Relaxed structures from a DFT study of Si on Nb's site in Nb2O5 (C2/c)

They can include metastable forms and reference structures, such as a clean host or a free molecule. Learned potentials proposed many of the starting structures, and made any amorphous part.

A periodic cell (Nb47O120Si, atomic moments summing to 0.8 μB), relaxed in r2SCAN:
168
Lattice="-12.7944 0 -0.0595 -3.5454 7.3394 -10.813 -3.5454 -7.3394 -10.813" pbc="T T T"
O -17.514 -0.157 -20.928
O -7.21 0.581 -20.21
O -10.197 -0.375 -19.644
O -12.75 0.297 -19.119
O -15.61 -0.272 -18.752
O -18.159 0.404 -18.451
O -11.743 -2.081 -18.247
Nb -9.945 -1.172 -17.587
Nb -6.36 -1.149 -17.612
O -8.154 -0.452 -17.589
Nb -16.306 1.272 -17.636
Nb -12.749 1.274 -17.584
O -14.548 2.013 -17.611
O -17.374 -2.065 -16.991
O -17.366 2.795 -16.982
O -10.973 0.363 -16.918
O -7.085 -2.71 -16.429
O -13.5 -0.271 -16.427
O -7.091 2.147 -16.446
O -9.938 -2.164 -16.055
O -16.368 0.275 -16.108
O -9.934 2.713 -16.053
O -12.461 -2.806 -15.555
O -6.074 -0.354 -15.555
O -12.47 2.109 -15.531
O -8.868 -4.43 -14.898
Nb -10.653 -3.71 -14.892
Nb -7.08 -3.702 -14.906
O -15.28 -1.991 -14.911
Nb -17.062 -1.262 -14.931
Nb -13.488 -1.269 -14.904
O -8.89 0.468 -14.874
Nb -10.684 1.197 -14.857
Nb -7.103 1.182 -14.895
O -15.28 2.906 -14.911
Nb -17.074 3.619 -14.94
Nb -13.509 3.664 -14.865
O -5.277 -2.811 -14.215
O -11.692 -0.368 -14.215
O -5.298 2.076 -14.221
O -11.683 4.54 -14.215
O -14.215 -4.674 -13.679
O -7.804 -2.173 -13.724
O -14.204 0.266 -13.734
O -7.814 2.724 -13.72
O -14.201 5.191 -13.669
O -17.048 -5.177 -13.405
O -10.658 -2.733 -13.35
O -17.052 -0.286 -13.393
O -17.06 4.595 -13.397
O -10.666 2.181 -13.329
O -6.764 -4.538 -12.848
O -13.198 -2.134 -12.845
O -6.784 0.349 -12.84
O -13.184 2.814 -12.839
O -6.784 5.242 -12.84
Nb -11.328 -6.095 -12.221
Nb -7.76 -6.081 -12.17
O -9.557 -5.353 -12.194
Nb -14.16 -3.674 -12.155
Nb -4.978 -3.642 -12.167
Nb -11.379 -1.207 -12.171
Nb -7.808 -1.2 -12.183
O -9.596 -0.478 -12.172
Nb -14.211 1.259 -12.204
Nb -4.996 1.258 -12.169
O -15.993 1.978 -12.224
Nb -11.402 3.744 -12.169
Nb -7.818 3.705 -12.182
O -9.602 4.437 -12.175
Nb -4.988 6.128 -12.181
O -15.959 -2.99 -12.145
Nb -14.236 6.239 -12.15
O -12.403 -4.58 -11.518
O -5.983 -2.094 -11.521
O -12.394 0.348 -11.531
O -6.004 2.804 -11.517
O -12.419 5.293 -11.496
O -14.913 -0.294 -11.053
O -8.501 -2.745 -11.027
O -8.521 2.161 -11.02
O -14.925 4.67 -11.01
O -8.504 7.056 -11.019
O -14.867 -5.299 -10.824
O -11.347 -7.051 -10.669
O -11.389 -2.214 -10.654
O -11.378 2.736 -10.651
O -4.954 -4.636 -10.636
O -4.972 0.272 -10.636
O -4.964 5.173 -10.626
O -13.896 2.083 -10.174
O -7.455 -5.271 -10.141
O -13.885 -2.837 -10.147
O -7.49 -0.371 -10.143
O -7.495 4.53 -10.136
Nb -5.467 -6.223 -9.47
O -10.293 -4.456 -9.492
Nb -12.091 -3.78 -9.48
Nb -8.475 -3.771 -9.51
O -3.899 -2.005 -9.464
Nb -14.909 -1.283 -9.517
Nb -5.687 -1.276 -9.469
O -10.301 0.453 -9.491
Nb -12.084 1.172 -9.502
Nb -8.508 1.171 -9.485
O -3.9 2.905 -9.471
Nb -14.906 3.626 -9.515
Nb -5.688 3.627 -9.464
O -10.312 5.418 -9.469
Nb -12.102 6.124 -9.505
Nb -8.481 6.096 -9.475
Si -14.789 -6.169 -9.282
O -13.161 -5.326 -8.861
O -13.102 -0.375 -8.851
O -6.705 -2.82 -8.828
O -6.711 2.077 -8.822
O -13.124 4.566 -8.848
O -15.498 -4.718 -8.434
O -9.225 -2.194 -8.329
O -2.828 0.269 -8.305
O -9.232 2.721 -8.323
O -2.868 5.165 -8.289
O -5.649 -5.191 -7.957
O -12.093 -2.769 -7.96
O -12.09 2.177 -7.977
O -5.68 -0.289 -7.938
O -5.684 4.599 -7.926
O -14.605 -2.115 -7.491
O -14.606 2.813 -7.483
O -8.19 -4.536 -7.443
O -8.2 0.351 -7.448
Nb -6.37 -3.666 -6.791
Nb -2.801 -3.7 -6.849
O -4.583 -2.949 -6.822
Nb -12.788 -1.195 -6.815
Nb -9.207 -1.216 -6.808
O -11.007 -0.484 -6.809
Nb -6.403 1.259 -6.775
Nb -2.825 1.261 -6.774
O -4.614 1.98 -6.781
Nb -12.797 3.721 -6.814
Nb -9.224 3.71 -6.791
O -11.01 4.438 -6.794
O -13.819 0.35 -6.169
O -7.407 -2.106 -6.128
O -7.42 2.805 -6.123
O -9.948 -2.713 -5.6
O -3.554 -0.282 -5.614
O -9.942 2.18 -5.613
O -12.796 -2.179 -5.278
O -12.801 2.73 -5.284
O -6.388 0.273 -5.242
O -2.527 -2.825 -4.757
O -8.906 -0.362 -4.746
O -2.519 2.082 -4.736
O -5.324 -2.002 -4.086
Nb -7.107 -1.282 -4.093
Nb -3.531 -1.282 -4.093
O -11.724 0.453 -4.127
Nb -13.513 1.174 -4.121
Nb -9.936 1.165 -4.094
O -1.739 -0.375 -3.417
O -8.13 2.088 -3.424
O -4.229 0.26 -2.886
O -7.087 -0.288 -2.553
O -9.611 0.365 -2.058
O -12.475 -0.432 -1.45
O -2.41 0.356 -0.675

A periodic cell (Nb47O120Si, charge +2, atomic moments summing to 0.9 μB), relaxed in r2SCAN:
168
Lattice="-12.7944 0 -0.0595 -3.5454 7.3394 -10.813 -3.5454 -7.3394 -10.813" pbc="T T T"
O -7.265 0.662 -20.046
O -10.169 -0.37 -19.619
O -12.751 0.288 -19.164
O -15.659 -0.272 -18.841
O -18.202 0.43 -18.368
O -11.702 -2.083 -18.22
Nb -16.297 1.268 -17.627
Nb -12.736 1.259 -17.623
O -14.537 1.996 -17.645
Nb -9.917 -1.204 -17.538
Nb -6.374 -1.218 -17.548
O -8.139 -0.457 -17.537
O -17.365 -2.081 -16.976
O -17.364 2.788 -16.958
O -10.957 0.348 -16.929
O -13.505 -0.283 -16.495
O -7.099 -2.74 -16.41
O -7.102 2.177 -16.408
O -16.341 0.247 -16.118
O -9.909 -2.175 -16
O -9.952 2.722 -16.049
O -12.458 2.057 -15.568
O -12.447 -2.795 -15.545
O -6.051 -0.359 -15.536
Nb -10.659 -3.721 -14.866
Nb -7.083 -3.723 -14.864
O -15.254 -1.987 -14.9
Nb -17.045 -1.266 -14.913
Nb -13.478 -1.236 -14.95
O -8.867 0.455 -14.858
Nb -10.642 1.177 -14.873
Nb -7.073 1.184 -14.881
O -15.263 2.87 -14.937
Nb -17.039 3.607 -14.925
Nb -13.474 3.588 -14.945
O -8.871 -4.442 -14.846
O -5.267 -2.815 -14.199
O -11.671 -0.369 -14.22
O -5.283 2.076 -14.21
O -11.714 4.544 -14.231
O -14.188 0.297 -13.772
O -14.271 5.153 -13.826
O -14.213 -4.661 -13.681
O -7.791 -2.169 -13.714
O -7.804 2.724 -13.711
O -17.046 -5.185 -13.376
O -17.032 -0.284 -13.381
O -17.051 4.587 -13.387
O -10.671 -2.733 -13.328
O -10.67 2.18 -13.346
O -13.192 -2.056 -12.905
O -13.194 2.831 -12.865
O -6.767 -4.536 -12.821
O -6.765 0.354 -12.828
O -6.775 5.252 -12.825
Nb -14.233 6.119 -12.321
Nb -11.369 -6.125 -12.205
Nb -4.957 -3.637 -12.162
Nb -14.089 -3.548 -12.237
Nb -11.325 -1.167 -12.173
Nb -7.765 -1.194 -12.173
Nb -14.193 1.261 -12.224
Nb -4.97 1.265 -12.152
O -15.97 1.988 -12.216
Nb -11.392 3.723 -12.199
Nb -7.806 3.701 -12.177
O -9.601 4.428 -12.178
Nb -4.986 6.13 -12.164
Nb -7.767 -6.069 -12.131
O -9.6 -5.403 -12.119
O -15.936 -3.019 -12.133
O -9.566 -0.457 -12.143
O -12.489 -4.61 -11.512
O -5.98 -2.096 -11.509
O -12.384 0.363 -11.548
O -5.984 2.808 -11.507
O -12.423 5.302 -11.472
O -14.897 -0.304 -11.06
O -8.516 -2.739 -11.026
O -8.51 2.177 -11.005
O -14.88 4.767 -10.969
O -8.494 7.032 -11.011
O -14.806 -5.726 -10.743
O -11.46 -2.217 -10.677
O -11.378 2.746 -10.662
O -11.526 -7.111 -10.639
O -4.931 -4.628 -10.621
O -4.965 0.277 -10.622
O -4.935 5.179 -10.611
O -14.311 -6.956 -10.399
O -13.966 -2.908 -10.176
O -13.884 2.104 -10.185
O -7.47 -5.254 -10.118
O -7.481 -0.364 -10.131
O -7.442 4.525 -10.136
O -10.343 -4.441 -9.503
Nb -12.141 -3.771 -9.479
Nb -8.52 -3.739 -9.501
O -3.9 -1.983 -9.457
Nb -14.913 -1.274 -9.518
O -10.297 0.465 -9.499
Nb -12.081 1.175 -9.503
Nb -8.5 1.179 -9.476
O -3.861 2.913 -9.477
Nb -14.877 3.641 -9.507
Nb -5.658 3.615 -9.452
Nb -11.86 5.961 -9.476
Nb -8.343 6.108 -9.455
Nb -5.522 -6.156 -9.448
Nb -5.691 -1.267 -9.448
O -10.153 5.268 -9.384
Si -14.991 -5.958 -8.916
O -13.103 -0.376 -8.865
O -13.076 4.558 -8.854
O -13.303 -5.28 -8.794
O -6.721 -2.807 -8.815
O -6.693 2.084 -8.807
O -2.839 -4.548 -8.271
O -9.237 -2.174 -8.337
O -2.825 0.281 -8.304
O -9.213 2.718 -8.305
O -2.834 5.181 -8.28
O -12.119 -2.753 -7.975
O -12.085 2.169 -7.97
O -5.691 -5.152 -7.928
O -5.677 -0.282 -7.913
O -5.657 4.604 -7.915
O -14.61 -2.062 -7.461
O -14.595 2.827 -7.494
O -8.21 -4.521 -7.44
O -8.194 0.359 -7.44
Nb -6.404 -3.636 -6.774
Nb -12.789 -1.175 -6.799
Nb -9.218 -1.194 -6.806
O -11.006 -0.466 -6.81
Nb -6.396 1.261 -6.758
Nb -2.82 1.269 -6.772
O -4.606 1.987 -6.763
Nb -12.781 3.704 -6.794
Nb -9.21 3.716 -6.783
O -11.003 4.448 -6.801
Nb -2.837 -3.555 -6.681
O -4.619 -2.875 -6.747
O -13.817 0.366 -6.158
O -7.424 -2.085 -6.108
O -7.415 2.806 -6.092
O -9.937 -2.748 -5.65
O -3.548 -0.268 -5.591
O -9.941 2.202 -5.607
O -12.794 -2.177 -5.278
O -12.788 2.73 -5.26
O -6.392 0.282 -5.216
O -2.522 -2.804 -4.717
O -8.917 -0.352 -4.749
O -2.512 2.086 -4.717
O -5.334 -1.982 -4.055
Nb -7.118 -1.27 -4.085
O -11.727 0.449 -4.13
Nb -13.513 1.174 -4.101
Nb -9.949 1.178 -4.096
Nb -3.549 -1.236 -4.049
O -1.744 -0.365 -3.401
O -8.137 2.074 -3.371
O -4.242 0.283 -2.86
O -7.112 -0.303 -2.516
O -9.639 0.318 -2.085
O -12.459 -0.469 -1.483
O -2.416 0.363 -0.648

A periodic cell (Nb19O50Si, charge +3, net moment 2 μB), relaxed in HSE06:
70
Lattice="6.3972 -7.3394 0.0298 -7.8231 -2.4465 5.3619 -4.9713 -7.3394 -5.4214" pbc="T T T"
Nb -0.616 -13.522 -4.095
Nb -3.402 -11.02 -4.142
O -5.315 -7.029 -4.019
Si -3.871 -7.656 -3.561
O -1.729 -10.105 -3.445
O -1.744 -14.964 -3.344
O -4.209 -9.175 -2.973
O -0.7 -12.472 -2.655
O -7.138 -9.989 -2.571
O -0.797 -7.618 -2.592
O -3.225 -11.726 -2.066
O 3.133 -9.528 -2.05
O -3.373 -7.017 -2.123
Nb -1.333 -10.925 -1.403
O 0.495 -10.371 -1.427
Nb -7.883 -8.476 -1.381
Nb -1.466 -6.085 -1.439
Nb -4.154 -13.13 -1.323
O -6.011 -12.773 -1.311
O -6.074 -7.918 -1.27
Nb 2.158 -6.055 -1.32
O 0.342 -5.503 -1.281
Nb -4.346 -8.679 -1.024
Nb 2.238 -10.797 -0.863
O -2.549 -14.292 -0.682
O -8.851 -11.881 -0.737
O -2.443 -9.461 -0.691
O 3.942 -7.016 -0.666
O -2.488 -4.539 -0.686
O -5.18 -15.003 -0.154
O -4.991 -10.2 -0.184
O -4.93 -5.155 -0.18
O 1.433 -2.75 -0.217
O 1.453 -7.576 -0.083
O -1.409 -11.931 0.023
O -7.837 -14.452 0.051
O -7.962 -9.489 0.108
O -1.546 -7.083 0.071
O -1.495 -2.215 0.098
O -4.005 -7.693 0.622
O -3.967 -12.582 0.657
O -10.508 -10.23 0.695
O 2.463 -5.22 0.664
O -4.002 -2.704 0.748
O -5.229 -14.872 1.036
O -6.746 -11.7 1.335
Nb -8.523 -11.007 1.264
Nb -2.103 -8.583 1.325
O -6.709 -6.745 1.315
Nb -8.547 -6.14 1.332
O -0.341 -9.208 1.386
Nb -4.981 -6.074 1.377
Nb -2.008 -3.687 1.415
Nb -4.982 -11.077 1.513
Nb 1.365 -8.323 1.519
O -0.26 -4.288 1.485
O -3.201 -10.081 2.005
O -3.114 -5.178 2.01
O -9.352 -7.547 2.12
O -5.641 -4.566 2.516
O -5.687 -9.542 2.558
O 0.703 -6.935 2.648
O -8.532 -5.014 2.74
O -2.166 -7.55 2.784
O -4.666 -6.989 3.336
O -4.694 -2.05 3.396
Nb -2.793 -10.954 4.018
Nb -2.851 -6.07 4.004
Nb -5.645 -3.599 4.026
O -1.05 -10.287 4.089

A periodic cell (Nb19O50Si, charge +2, net moment 1 μB), relaxed in HSE06:
70
Lattice="6.3972 -7.3394 0.0298 -7.8231 -2.4465 5.3619 -4.9713 -7.3394 -5.4214" pbc="T T T"
Nb -3.486 -11.011 -4.109
Nb -0.615 -13.498 -4.032
O -5.238 -6.599 -3.807
O -1.709 -10.095 -3.398
Si -3.677 -5.93 -3.44
O -1.684 -15.008 -3.349
O -4.244 -9.496 -2.851
O 2.131 -11.869 -2.753
O -0.799 -7.583 -2.671
O -0.791 -12.44 -2.581
O -7.14 -10.08 -2.585
O -3.272 -11.837 -2.098
O -3.336 -6.925 -2.109
O 3.192 -9.433 -1.947
Nb -4.139 -13.316 -1.408
Nb -1.393 -10.973 -1.356
Nb -7.851 -8.582 -1.408
Nb -4.245 -8.569 -1.363
Nb -1.388 -6.065 -1.41
O 0.382 -5.443 -1.382
O -5.999 -12.912 -1.316
O 0.371 -10.296 -1.268
O -6.075 -7.976 -1.291
Nb 2.203 -6.084 -1.322
Nb 2.178 -10.895 -1.209
O -2.553 -14.404 -0.69
O -8.838 -11.877 -0.691
O -2.478 -9.454 -0.732
O -2.428 -4.559 -0.679
O 4.006 -6.992 -0.624
O -4.943 -10.119 -0.162
O 1.493 -7.573 -0.104
O -4.933 -5.168 -0.143
O 1.507 -2.532 -0.078
O -1.479 -7.104 0.047
O -4.914 -15.476 0.147
O -7.85 -14.421 0.078
O -1.544 -12.012 0.084
O -8.033 -9.583 0.099
O -1.406 -2.172 0.145
O -10.855 -9.351 0.408
O -4.007 -12.668 0.635
O -3.954 -7.697 0.648
O 2.445 -5.168 0.668
O -3.916 -2.767 0.678
Nb -8.352 -11.151 1.307
O -0.327 -9.209 1.323
Nb -2.112 -8.578 1.298
O -6.804 -6.817 1.279
Nb -8.611 -6.226 1.301
Nb -4.975 -6.211 1.295
O -0.316 -4.323 1.33
Nb -2.122 -3.739 1.34
O -6.652 -11.761 1.433
Nb -4.826 -11.026 1.354
Nb 1.465 -8.549 1.384
O -3.137 -10.145 1.956
O -9.777 -7.703 2.029
O -3.155 -5.234 2.002
O -5.702 -4.66 2.456
O -5.608 -9.535 2.563
O 0.763 -7.083 2.608
O -8.608 -5.206 2.749
O -2.168 -7.607 2.783
O -4.654 -6.997 3.345
O -4.665 -2.145 3.314
O -1.065 -10.363 3.937
Nb -5.679 -3.677 3.895
Nb -2.862 -6.098 4.012
Nb -2.852 -10.991 4.056

A periodic cell (Nb19O50Si, charge +1), relaxed in HSE06:
70
Lattice="6.3972 -7.3394 0.0298 -7.8231 -2.4465 5.3619 -4.9713 -7.3394 -5.4214" pbc="T T T"
Nb -3.502 -11.03 -4.075
Nb -0.618 -13.516 -4.041
O -5.264 -6.625 -3.865
Si -3.639 -5.972 -3.647
O -1.692 -15.028 -3.37
O -1.717 -10.105 -3.386
O 2.169 -11.936 -2.8
O -4.253 -9.531 -2.819
O -0.786 -7.585 -2.688
O -0.796 -12.461 -2.581
O -7.122 -10.085 -2.606
O -3.32 -6.933 -2.209
O -3.292 -11.918 -2.053
O 3.183 -9.452 -1.959
Nb -4.164 -13.436 -1.35
Nb -1.42 -11.003 -1.364
Nb -7.835 -8.587 -1.4
Nb -4.224 -8.52 -1.385
Nb -1.407 -6.068 -1.448
O 0.366 -5.448 -1.39
O -6.008 -12.931 -1.288
Nb 2.167 -10.95 -1.281
O 0.361 -10.338 -1.307
O -6.054 -7.957 -1.327
Nb 2.184 -6.085 -1.319
O -2.471 -14.402 -0.684
O -8.835 -11.868 -0.662
O -2.482 -9.456 -0.735
O -2.442 -4.572 -0.701
O 3.982 -6.993 -0.631
O -4.946 -10.09 -0.157
O 1.48 -7.581 -0.105
O -4.941 -5.153 -0.132
O -1.504 -7.11 0.012
O 1.498 -2.517 -0.026
O -4.938 -15.31 0.068
O -7.883 -14.416 0.083
O -1.519 -12.001 0.106
O -7.923 -9.601 0.091
O -1.416 -2.17 0.139
O -10.783 -9.333 0.375
O -3.965 -7.67 0.642
O -3.972 -12.636 0.663
O 2.416 -5.175 0.668
O -3.922 -2.78 0.652
Nb -8.351 -11.163 1.298
Nb -4.835 -11.017 1.335
O -0.334 -9.204 1.314
Nb -2.121 -8.572 1.289
O -6.775 -6.798 1.311
Nb -8.594 -6.214 1.32
Nb -4.971 -6.174 1.328
O -0.332 -4.332 1.309
Nb -2.134 -3.732 1.323
O -6.655 -11.777 1.43
Nb 1.478 -8.582 1.369
O -3.148 -10.13 1.957
O -9.709 -7.672 2.012
O -3.159 -5.227 2.013
O -5.62 -9.538 2.57
O 0.755 -7.125 2.62
O -5.677 -4.638 2.556
O -2.177 -7.591 2.767
O -8.593 -5.194 2.773
O -4.64 -2.143 3.316
O -4.657 -7.001 3.357
O -1.106 -10.339 3.916
Nb -2.878 -10.994 4.045
Nb -2.872 -6.089 4.027
Nb -5.72 -3.604 3.979

A periodic cell (Nb19O50Si, net moment 1 μB), relaxed in HSE06:
70
Lattice="6.3972 -7.3394 0.0298 -7.8231 -2.4465 5.3619 -4.9713 -7.3394 -5.4214" pbc="T T T"
Nb -0.542 -13.524 -4.079
Nb -3.513 -11.104 -4.016
O -5.138 -6.625 -4.041
Si -3.523 -5.946 -3.823
O -1.676 -15.032 -3.381
O -1.745 -10.099 -3.392
O 2.228 -11.976 -2.84
O -4.257 -9.523 -2.821
O -0.72 -12.503 -2.624
O -7.149 -10.074 -2.624
O -0.741 -7.593 -2.597
O -3.298 -6.913 -2.231
O -3.232 -11.927 -2.027
O 3.157 -9.449 -1.977
O -6.072 -12.801 -1.359
Nb -1.537 -11.064 -1.394
O 0.328 -10.401 -1.395
Nb -7.835 -8.546 -1.406
Nb -4.2 -8.48 -1.412
O -6.042 -7.932 -1.365
Nb -1.438 -6.053 -1.427
O 0.351 -5.435 -1.372
Nb 2.11 -10.96 -1.346
Nb 2.164 -6.066 -1.305
Nb -4.342 -13.627 -1.171
O -2.406 -14.373 -0.68
O -8.862 -11.883 -0.686
O -2.477 -9.45 -0.725
O -2.447 -4.565 -0.713
O 3.98 -7 -0.639
O -4.959 -10.033 -0.153
O -4.944 -5.161 -0.158
O 1.465 -7.577 -0.084
O -1.518 -7.093 0.029
O 1.476 -2.619 -0.015
O -4.913 -14.919 0.055
O -7.868 -14.414 0.06
O -1.468 -11.987 0.132
O -7.95 -9.559 0.093
O -1.447 -2.171 0.131
O -3.969 -7.659 0.634
O -3.961 -2.777 0.638
O -3.927 -12.539 0.675
O -10.504 -9.867 0.718
O 2.437 -5.213 0.681
Nb -8.464 -11.085 1.321
Nb -4.894 -10.987 1.323
O -0.341 -9.196 1.328
Nb -2.123 -8.584 1.292
O -6.762 -6.799 1.319
Nb -8.554 -6.178 1.301
Nb -4.956 -6.161 1.314
O -0.365 -4.341 1.325
Nb -2.161 -3.714 1.309
O -6.72 -11.696 1.374
Nb 1.482 -8.565 1.394
O -9.646 -7.703 1.938
O -3.158 -10.112 1.976
O -3.192 -5.221 1.999
O -5.637 -9.521 2.585
O -5.697 -4.649 2.558
O 0.747 -7.153 2.676
O -2.179 -7.574 2.759
O -8.581 -5.194 2.784
O -4.676 -7.005 3.354
O -4.668 -2.16 3.386
Nb -2.892 -10.999 4.026
O -1.104 -10.352 3.994
Nb -2.892 -6.059 4.011
Nb -5.718 -3.665 4.023

A periodic cell (Nb19O50Si, charge -1), relaxed in HSE06:
70
Lattice="6.3972 -7.3394 0.0298 -7.8231 -2.4465 5.3619 -4.9713 -7.3394 -5.4214" pbc="T T T"
Nb -0.505 -13.544 -4.082
O -5.104 -6.673 -4.061
Nb -3.521 -11.117 -4.025
Si -3.421 -6.098 -3.914
O -1.664 -15.025 -3.422
O -1.757 -10.101 -3.387
O 2.268 -12.035 -2.86
O -4.253 -9.543 -2.808
O -0.701 -12.523 -2.631
O -7.131 -10.062 -2.631
O -0.736 -7.586 -2.568
O -3.258 -6.941 -2.209
O -3.22 -11.937 -2.03
O 3.132 -9.46 -2.014
O -6.064 -12.803 -1.35
Nb -1.526 -11.058 -1.402
Nb 2.126 -11.016 -1.398
O 0.336 -10.436 -1.42
Nb -7.815 -8.53 -1.421
Nb -4.204 -8.489 -1.405
O -6.017 -7.89 -1.404
Nb -1.441 -6.057 -1.406
O 0.357 -5.434 -1.363
Nb 2.165 -6.066 -1.292
Nb -4.333 -13.64 -1.18
O -2.398 -14.347 -0.682
O -8.857 -11.878 -0.704
O -2.457 -9.445 -0.719
O 3.988 -7 -0.653
O -2.454 -4.557 -0.717
O -4.949 -10.011 -0.139
O 1.465 -7.586 -0.1
O -4.944 -5.154 -0.14
O -4.884 -14.978 0.003
O -1.512 -7.074 0.05
O 1.468 -2.678 -0.038
O -7.855 -14.421 0.062
O -1.479 -11.98 0.126
O -7.845 -9.501 0.065
O -1.467 -2.177 0.1
O -3.962 -2.778 0.646
O -3.963 -12.553 0.68
O -10.392 -9.984 0.708
O -3.968 -7.642 0.658
O 2.445 -5.226 0.677
O -6.806 -11.608 1.299
Nb -8.658 -10.981 1.294
Nb -5.014 -11.02 1.314
O -0.351 -9.189 1.327
Nb -2.158 -8.605 1.312
O -6.768 -6.773 1.33
Nb -8.577 -6.179 1.289
Nb -4.969 -6.131 1.349
O -0.378 -4.346 1.318
Nb -2.168 -3.702 1.305
Nb 1.473 -8.576 1.382
O -9.621 -7.723 1.918
O -3.157 -10.114 1.986
O -3.179 -5.215 2.004
O -5.628 -9.52 2.591
O -5.665 -4.63 2.621
O 0.755 -7.144 2.654
O -2.182 -7.578 2.772
O -8.599 -5.2 2.78
O -4.668 -7.001 3.366
O -4.65 -2.131 3.372
Nb -2.902 -10.998 3.993
O -1.108 -10.353 4.008
Nb -2.883 -6.051 4.022
Nb -5.709 -3.606 4.091

A periodic cell (Nb19O50Si, charge +3, net moment 2 μB), relaxed in DD-RSH-CAM:
70
Lattice="6.3972 -7.3394 0.0298 -7.8231 -2.4465 5.3619 -4.9713 -7.3394 -5.4214" pbc="T T T"
Nb -0.611 -13.528 -4.103
Nb -3.391 -11.024 -4.138
O -5.31 -7.029 -4.015
Si -3.879 -7.67 -3.555
O -1.732 -10.099 -3.44
O -1.741 -14.952 -3.335
O -4.201 -9.174 -2.954
O -0.705 -12.466 -2.686
O -7.149 -9.978 -2.594
O -0.819 -7.607 -2.615
O -3.228 -11.737 -2.072
O 3.127 -9.539 -2.059
O -3.377 -7.025 -2.131
Nb -1.472 -6.09 -1.451
Nb -1.335 -10.928 -1.416
O 0.495 -10.404 -1.424
Nb -7.894 -8.482 -1.388
Nb -4.148 -13.132 -1.316
O -6.006 -12.806 -1.309
O -6.083 -7.962 -1.259
Nb 2.158 -6.061 -1.309
O 0.339 -5.542 -1.282
Nb -4.343 -8.679 -1.018
Nb 2.241 -10.794 -0.853
O -2.55 -14.297 -0.675
O -8.848 -11.9 -0.728
O -2.44 -9.47 -0.69
O 3.943 -7.027 -0.655
O -2.502 -4.547 -0.692
O -4.966 -10.186 -0.16
O 1.449 -2.752 -0.201
O -5.166 -15.005 -0.146
O 1.469 -7.561 -0.054
O -4.918 -5.133 -0.14
O -7.835 -14.473 0.031
O -1.423 -11.94 -0.008
O -1.562 -7.088 0.047
O -7.998 -9.501 0.086
O -1.507 -2.226 0.074
O -3.968 -12.572 0.65
O -4.009 -7.679 0.609
O -10.523 -10.245 0.701
O 2.465 -5.213 0.658
O -4.002 -2.688 0.735
O -5.217 -14.879 1.025
O -6.745 -11.653 1.338
Nb -8.527 -11.003 1.256
Nb -2.111 -8.572 1.312
O -6.707 -6.701 1.318
Nb -8.548 -6.124 1.324
O -0.348 -9.166 1.386
Nb -4.976 -6.07 1.394
Nb -2.009 -3.681 1.409
Nb -4.976 -11.069 1.523
Nb 1.366 -8.317 1.53
O -0.258 -4.25 1.488
O -3.201 -10.065 2.011
O -3.109 -5.161 2.022
O -9.332 -7.52 2.126
O -5.628 -4.574 2.545
O -5.67 -9.551 2.585
O 0.721 -6.942 2.668
O -8.548 -4.99 2.716
O -2.186 -7.536 2.757
O -4.667 -6.998 3.338
O -4.694 -2.061 3.387
Nb -2.793 -10.961 4.013
Nb -2.844 -6.084 4.002
Nb -5.639 -3.608 4.039
O -1.047 -10.324 4.098

A periodic cell (Nb19O50Si, charge +2, net moment 1 μB), relaxed in DD-RSH-CAM:
70
Lattice="6.3972 -7.3394 0.0298 -7.8231 -2.4465 5.3619 -4.9713 -7.3394 -5.4214" pbc="T T T"
Nb -3.478 -11.002 -4.095
Nb -0.62 -13.488 -4.031
O -5.252 -6.575 -3.784
O -1.701 -10.089 -3.393
Si -3.685 -5.929 -3.417
O -1.688 -14.998 -3.341
O -4.224 -9.499 -2.829
O 2.136 -11.88 -2.733
O -0.814 -7.583 -2.698
O -0.808 -12.429 -2.598
O -7.159 -10.071 -2.612
O -3.274 -11.842 -2.1
O -3.346 -6.928 -2.112
O 3.194 -9.441 -1.953
Nb -4.13 -13.315 -1.406
Nb -1.389 -10.974 -1.365
Nb -7.858 -8.593 -1.419
Nb -4.243 -8.574 -1.352
Nb -1.393 -6.067 -1.429
O 0.38 -5.484 -1.39
O -5.992 -12.953 -1.312
O 0.376 -10.327 -1.26
O -6.08 -8.02 -1.293
Nb 2.206 -6.092 -1.318
Nb 2.186 -10.894 -1.199
O -2.556 -14.414 -0.685
O -8.828 -11.899 -0.695
O -2.476 -9.464 -0.725
O -2.426 -4.564 -0.672
O 4.008 -7.004 -0.616
O -4.924 -10.109 -0.141
O 1.515 -7.568 -0.086
O -4.915 -5.157 -0.119
O -1.504 -7.115 0.011
O 1.53 -2.506 -0.046
O -7.858 -14.438 0.059
O -1.554 -12.016 0.06
O -8.052 -9.599 0.072
O -1.42 -2.182 0.119
O -4.918 -15.486 0.186
O -10.881 -9.35 0.428
O -3.999 -12.656 0.629
O -3.962 -7.686 0.638
O 2.431 -5.15 0.657
O -3.919 -2.758 0.668
Nb -8.344 -11.152 1.297
O -0.328 -9.166 1.32
Nb -2.115 -8.566 1.279
O -6.805 -6.78 1.273
Nb -8.615 -6.216 1.289
Nb -4.974 -6.205 1.301
O -0.312 -4.28 1.334
Nb -2.123 -3.739 1.332
O -6.641 -11.723 1.434
Nb -4.812 -11.017 1.36
Nb 1.466 -8.537 1.392
O -3.133 -10.131 1.957
O -9.777 -7.695 2.046
O -3.147 -5.227 2.009
O -5.683 -4.671 2.478
O -5.588 -9.542 2.585
O 0.782 -7.084 2.619
O -8.625 -5.197 2.72
O -2.182 -7.597 2.756
O -4.655 -7.009 3.339
O -4.672 -2.151 3.311
O -1.065 -10.405 3.935
Nb -5.676 -3.686 3.901
Nb -2.858 -10.994 4.047
Nb -2.859 -6.11 4.004
